Relaxed structures: Nb2GaC

The crystal structure of Nb2GaC was changed from R3m to P63/mmc or R-3m. The composition was held, and the atoms and the lattice relaxed within each structure's symmetry.

Nb2GaC (R3m), relaxed in WC (Quantum ESPRESSO):
{"group": "R3m", "cell": {"a": 3.103, "c": 20.421}, "sites": [["C", "3a", 0, 0, 0.6073], ["Ga", "3a", 0, 0, 0.4398], ["Nb", "3a", 0, 0, 0.0008], ["Nb", "3a", 0, 0, 0.2137]]}

Nb2GaC (R3m), relaxed in vdW-DF2 (VASP):
{"group": "R3m", "cell": {"a": 3.193, "c": 20.991}, "sites": [["C", "3a", 0, 0, 0.6074], ["Ga", "3a", 0, 0, 0.4396], ["Nb", "3a", 0, 0, 0.0005], ["Nb", "3a", 0, 0, 0.214]]}

Nb2GaC (R3m), relaxed in SCAN (VASP):
{"group": "R3m", "cell": {"a": 3.125, "c": 20.518}, "sites": [["C", "3a", 0, 0, 0.3927], ["Ga", "3a", 0, 0, 0.5602], ["Nb", "3a", 0, 0, 0.7869], ["Nb", "3a", 0, 0, 0.9987]]}

Nb2GaC (P63/mmc), relaxed in vdW-DF2 (VASP):
{"group": "P6_3/mmc", "cell": {"a": 3.223, "c": 13.78}, "sites": [["C", "2a", 0, 0, 0], ["Ga", "2c", "1/3", "2/3", 0.25], ["Nb", "4f", "1/3", "2/3", 0.5895]]}

Nb2GaC (R-3m), relaxed in WC (Quantum ESPRESSO):
{"group": "R-3m", "cell": {"a": 3.131, "c": 20.294}, "sites": [["C", "3b", 0, 0, 0.5], ["Ga", "3a", 0, 0, 0], ["Nb", "6c", 0, 0, 0.2256]]}

Nb2GaC (R-3m), relaxed in vdW-DF2 (VASP):
{"group": "R-3m", "cell": {"a": 3.232, "c": 20.809}, "sites": [["C", "3b", 0, 0, 0.5], ["Ga", "3a", 0, 0, 0], ["Nb", "6c", 0, 0, 0.2249]]}

Nb2GaC (R-3m), relaxed in SCAN (VASP):
{"group": "R-3m", "cell": {"a": 3.159, "c": 20.309}, "sites": [["C", "3b", 0, 0, 0.5], ["Ga", "3a", 0, 0, 0], ["Nb", "6c", 0, 0, 0.2261]]}
